Relaxed structures: SnGe10C3

In SnGe10C3, every Sn atom was replaced by Si or Pb. Each began in the structure of SnGe10C3, and the atoms and the lattice relaxed within its symmetry.

SnGe10C3 (Imm2), unstable to distortion according to a learned potential, relaxed in PBEsol (VASP):
{"group": "Imm2", "cell": {"a": 3.582, "b": 3.835, "c": 37.945}, "sites": [["C", "2a", 0, 0, 0.0101], ["C", "2a", 0, 0, 0.2841], ["C", "2b", 0, 0.5, 0.0303], ["Ge", "2a", 0, 0, 0.1376], ["Ge", "2a", 0, 0, 0.445], ["Ge", "2a", 0, 0, 0.5571], ["Ge", "2a", 0, 0, 0.7173], ["Ge", "2a", 0, 0, 0.8517], ["Ge", "2b", 0, 0.5, 0.1757], ["Ge", "2b", 0, 0.5, 0.3104], ["Ge", "2b", 0, 0.5, 0.4833], ["Ge", "2b", 0, 0.5, 0.5956], ["Ge", "2b", 0, 0.5, 0.756], ["Sn", "2b", 0, 0.5, 0.8959]]}

SiGe10C3 (Imm2), unstable to distortion according to a learned potential, relaxed in PBEsol (VASP):
{"group": "Imm2", "cell": {"a": 3.538, "b": 3.774, "c": 37.235}, "sites": [["C", "2a", 0, 0, 0.0267], ["C", "2b", 0, 0.5, 0.0052], ["C", "2b", 0, 0.5, 0.2886], ["Ge", "2a", 0, 0, 0.1769], ["Ge", "2a", 0, 0, 0.3157], ["Ge", "2a", 0, 0, 0.4775], ["Ge", "2a", 0, 0, 0.5942], ["Ge", "2a", 0, 0, 0.7595], ["Ge", "2b", 0, 0.5, 0.1376], ["Ge", "2b", 0, 0.5, 0.4378], ["Ge", "2b", 0, 0.5, 0.5543], ["Ge", "2b", 0, 0.5, 0.7196], ["Ge", "2b", 0, 0.5, 0.8596], ["Si", "2a", 0, 0, 0.8968]]}

PbGe10C3 (Imm2), unstable to distortion according to a learned potential, relaxed in PBEsol (VASP):
{"group": "Imm2", "cell": {"a": 3.371, "b": 3.573, "c": 44.387}, "sites": [["C", "2a", 0, 0, 0.0396], ["C", "2b", 0, 0.5, 0.0208], ["C", "2b", 0, 0.5, 0.2695], ["Ge", "2a", 0, 0, 0.1716], ["Ge", "2a", 0, 0, 0.2947], ["Ge", "2a", 0, 0, 0.4959], ["Ge", "2a", 0, 0, 0.5992], ["Ge", "2a", 0, 0, 0.7449], ["Ge", "2b", 0, 0.5, 0.1367], ["Ge", "2b", 0, 0.5, 0.4587], ["Ge", "2b", 0, 0.5, 0.5636], ["Ge", "2b", 0, 0.5, 0.709], ["Ge", "2b", 0, 0.5, 0.8398], ["Pb", "2a", 0, 0, 0.906]]}
